Relaxed structures: Pt2NiAg2Cu7

In Pt2NiAg2Cu7, every Pt atom was replaced by Pd, In or Ir. Each began in the structure of Pt2NiAg2Cu7, and the atoms and the lattice relaxed within its symmetry.

In2NiAg2Cu7 (Pmm2), held on the lattice of Pt2NiAg2Cu7, relaxed in LDA:
{"group": "Pmm2", "cell": {"a": 3.647, "b": 3.686, "c": 11.062}, "sites": [["Ag", "1b", 0, 0.5, 0.4954], ["Ag", "1d", 0.5, 0.5, 0.3238], ["Cu", "1b", 0, 0.5, 0.1683], ["Cu", "1b", 0, 0.5, 0.8385], ["Cu", "1c", 0.5, 0, 0.1688], ["Cu", "1c", 0.5, 0, 0.4893], ["Cu", "1c", 0.5, 0, 0.8385], ["Cu", "1d", 0.5, 0.5, 0.0013], ["Cu", "1d", 0.5, 0.5, 0.679], ["In", "1a", 0, 0, 0.0058], ["In", "1a", 0, 0, 0.6701], ["Ni", "1a", 0, 0, 0.3213]]}
